Computed properties of YGaN2 (I-42d)

The starting structure is that of InAlN2 (I-42d), with In replaced by Y and Al replaced by Ga.

How was it computed?
VASP relaxed the cell in PBEsol, with PBE PAW potentials (N, Ga_d, Y_sv), a 520 eV cutoff, Gaussian smearing of 0.02 eV. That geometry also served for the hybrid HSE06@PBE (GPAW) and r2SCAN (VASP). A copy was also relaxed with the machine-learned potential PET-OMAD-S.

Computing times, on virtual CPUs of a shared Intel Xeon server
Method | k-points | One run
PBEsol (VASP) | 7×7×7 | not given
r2SCAN (VASP) | 7×7×7 | not given
HSE06@PBE (GPAW) | 4×4×4 | 3.4 min on 2 CPUs
PET-OMAD-S | n/a | under 1 s on 1 CPU
One run is the wall time to compute the 8-atom cell from scratch, at fixed geometry with those k-points, plus any analysis of its bands, orbitals and charges, which differs between methods.

Where are the atoms?
data_YGaN2
_symmetry_space_group_name_H-M 'I-42d'
_symmetry_Int_Tables_number 122
_cell_length_a 5.457
_cell_length_b 5.457
_cell_length_c 6.983
_cell_angle_alpha 90
_cell_angle_beta 90
_cell_angle_gamma 90
loop_
_atom_site_label
_atom_site_fract_x
_atom_site_fract_y
_atom_site_fract_z
N1 0.2025 0.25 0.125
Ga1 0 0 0
Y1 0 0 0.5

Y has 4 N at 2.29 Å; Ga has 4 N at 1.96 Å.

What is known of its stability?
At 0 K, PBEsol finds it unstable against strain.

What does the calculation predict?
Property | Method and value
Band gap (eV) | PBEsol gives 2.36, HSE06@PBE gives 3.70, r2SCAN gives 2.84
Formation energy (eV/atom) | PBEsol gives −1.013, PET-OMAD-S gives −1.003
Volume per atom (Å³) | PBEsol gives 13.00, PET-OMAD-S gives 13.09
Mean static permittivity | PBEsol gives 20.7
Harmonic-mean hole mass (m_e) | PBEsol gives 1.01
Long-wavelength refractive index | PBEsol gives 2.72
Highest TO phonon at Γ (cm⁻¹) | PBEsol gives 633, PET-OMAD-S gives 632

In PBEsol the gap is indirect; the valence edge is mainly N p; the conduction edge is mainly Y d.